Hexagonal Ta7Mn6B2C6 from first principles

The starting structure is that of Nb7Ru6B8 (P6/m), with Ru replaced by Mn, Nb replaced by Ta, and the B on one of its sites replaced by C.

Method
VASP relaxed the atoms and the lattice in PBE, with PBE PAW potentials (B, C, Mn_pv, Ta_pv), a 520 eV cutoff, Gaussian smearing of 0.1 eV and 3×3×9 k-points along the computed cell's own vectors. The spins are collinear and spin–orbit coupling is left out, so no moment has an orbital part. An atom's moment is the part within a sphere round it, so the atoms' moments needn't add up to the cell's. In a test, such moments on V to Ni lay typically 0.2 to 0.4 μB from measured ordered moments. In a test, a search of spin orders like the one below ended with antiparallel spins for three in four known antiferromagnets, and with parallel ones for seven in eight ferromagnets.

Computing times, on virtual CPUs of a shared server
Method | k-points | Work | Runs | Total CPU time
PBE (VASP) | 3×3×9 | 1 cell of 21 atoms, relaxed | 7 | 2.9 h
A total includes any relaxation, mostly from another method's geometry, and further runs for band edges, spin states, other properties or references, whose cells and meshes can differ.

A machine-learned potential finds that the relaxed structure, once disturbed, distorts and gains about 156 meV per atom or more. The PBE formation energy is against the pure elements, each relaxed by the same method, and has no fitted corrections. In a test on known compounds, such values lay typically 0.05 eV per atom from measured enthalpies, and over 0.18 in one case of ten. It doesn't show whether the crystal is stable against other compounds.

Results
Net spin moment of the 21-atom cell: PBE gives 0.00 μB
Formation energy: PBE gives −0.075 eV/atom
Volume: PBE gives 11.29 Å³ per atom

In PBE the state given has antiparallel spins that cancel, and no gap or one of under 0.1 eV. Its spins started with sizes of 4 μB on Mn. The crystal was first relaxed from a start with parallel spins, and two other patterns of signs were then tried at that geometry. The lower lay 5 meV per atom of Mn below the first state, so it was relaxed in its turn and is the one given. The first had parallel spins, with a net moment of 4.06 μB for this cell. So small a difference leaves the true order open. The relaxation kept the symmetry of the atoms and their starting spins. Any distortions of under 0.02 Å were then averaged out.

Structure
The crystal is hexagonal (P6/m). Its 21-atom cell in fractional coordinates:
a, b, c = 9.497, 9.497, 3.034 Å; α, β, γ = 90°, 90°, 120°
B 0.6667 0.3333 0
B 0.3333 0.6667 0
C 0.7005 0.9121 0.5
C 0.2117 0.2995 0.5
C 0.0879 0.7883 0.5
C 0.2995 0.0879 0.5
C 0.7883 0.7005 0.5
C 0.9121 0.2117 0.5
Mn 0.4699 0.841 0.5
Mn 0.371 0.5301 0.5
Mn 0.159 0.629 0.5
Mn 0.5301 0.159 0.5
Mn 0.629 0.4699 0.5
Mn 0.841 0.371 0.5
Ta 0 0 0
Ta 0.9121 0.6364 0
Ta 0.7244 0.0879 0
Ta 0.3636 0.2756 0
Ta 0.0879 0.3636 0
Ta 0.2756 0.9121 0
Ta 0.6364 0.7244 0

Spin moments in μB, in the same order of atoms:
PBE: 0.05 −0.05 0.01 0.01 0.01 −0.01 −0.01 −0.01 0.84 0.84 0.84 −0.84 −0.84 −0.84 0.00 0.03 0.03 0.03 −0.03 −0.03 −0.03